Relaxed structures: TiAu2

In TiAu2, one Au atom in 18 was replaced by Al, Pb or Bi. All runs used one cell of 27 atoms, in which the atoms and the lattice relaxed.

Al substituting for Au in TiAu2 (I4/mmm), 1 in 18, spin-polarized, relaxed in r2SCAN:
{"group": "I4mm", "cell": {"a": 10.304, "c": 8.587}, "sites": [["Al", "2a", 0, 0, 0.3421], ["Au", "2a", 0, 0, 0.0168], ["Au", "8c", 0.1594, 0.1594, 0.4992], ["Au", "8c", 0.169, 0.169, 0.834], ["Au", "8d", 0, 0.3316, 0.3277], ["Au", "8d", 0, 0.3359, 0.9997], ["Ti", "2a", 0, 0, 0.6857], ["Ti", "8c", 0.1706, 0.1706, 0.162], ["Ti", "8d", 0, 0.3327, 0.6663]]}

Al substituting for Au in TiAu2 (I4/mmm), 1 in 18, spin-polarized, relaxed in PBEsol:
{"group": "I4mm", "cell": {"a": 10.229, "c": 8.49}, "sites": [["Al", "2a", 0, 0, 0.3385], ["Au", "2a", 0, 0, 0.0132], ["Au", "8c", 0.1598, 0.1598, 0.4991], ["Au", "8c", 0.1691, 0.1691, 0.834], ["Au", "8d", 0, 0.3322, 0.3288], ["Au", "8d", 0, 0.3358, 0.9999], ["Ti", "2a", 0, 0, 0.6853], ["Ti", "8c", 0.1694, 0.1694, 0.1627], ["Ti", "8d", 0, 0.3325, 0.6662]]}

Pb substituting for Au in TiAu2 (I4/mmm), 1 in 18, spin-polarized, relaxed in r2SCAN:
{"group": "I4mm", "cell": {"a": 10.38, "c": 8.653}, "sites": [["Au", "2a", 0, 0, 0.9997], ["Au", "8c", 0.1673, 0.1673, 0.8314], ["Au", "8c", 0.171, 0.171, 0.504], ["Au", "8d", 0, 0.3342, 0.3295], ["Au", "8d", 0, 0.3344, 0.0013], ["Pb", "2a", 0, 0, 0.3419], ["Ti", "2a", 0, 0, 0.6784], ["Ti", "8c", 0.1702, 0.1702, 0.1621], ["Ti", "8d", 0, 0.3338, 0.6666]]}

Pb substituting for Au in TiAu2 (I4/mmm), 1 in 18, spin-polarized, relaxed in PBEsol:
{"group": "I4mm", "cell": {"a": 10.299, "c": 8.549}, "sites": [["Au", "2a", 0, 0, 0.9978], ["Au", "8c", 0.1672, 0.1672, 0.8313], ["Au", "8c", 0.1715, 0.1715, 0.5034], ["Au", "8d", 0, 0.3341, 0.0015], ["Au", "8d", 0, 0.3351, 0.3306], ["Pb", "2a", 0, 0, 0.3403], ["Ti", "2a", 0, 0, 0.6776], ["Ti", "8c", 0.1689, 0.1689, 0.1627], ["Ti", "8d", 0, 0.3332, 0.6666]]}

Bi substituting for Au in TiAu2 (I4/mmm), 1 in 18, spin-polarized, relaxed in r2SCAN:
{"group": "I4mm", "cell": {"a": 10.328, "c": 8.769}, "sites": [["Au", "2a", 0, 0, 0.9889], ["Au", "8c", 0.1685, 0.1685, 0.8263], ["Au", "8c", 0.1781, 0.1781, 0.509], ["Au", "8d", 0, 0.3335, 0.0012], ["Au", "8d", 0, 0.3351, 0.329], ["Bi", "2a", 0, 0, 0.3608], ["Ti", "2a", 0, 0, 0.6772], ["Ti", "8c", 0.159, 0.159, 0.1622], ["Ti", "8d", 0, 0.3341, 0.6655]]}

Bi substituting for Au in TiAu2 (I4/mmm), 1 in 18, spin-polarized, relaxed in PBEsol:
{"group": "I4mm", "cell": {"a": 10.27, "c": 8.632}, "sites": [["Au", "2a", 0, 0, 0.9902], ["Au", "8c", 0.1674, 0.1674, 0.8266], ["Au", "8c", 0.1783, 0.1783, 0.5071], ["Au", "8d", 0, 0.3325, 0.002], ["Au", "8d", 0, 0.337, 0.3299], ["Bi", "2a", 0, 0, 0.3576], ["Ti", "2a", 0, 0, 0.6749], ["Ti", "8c", 0.1596, 0.1596, 0.1639], ["Ti", "8d", 0, 0.3321, 0.6649]]}
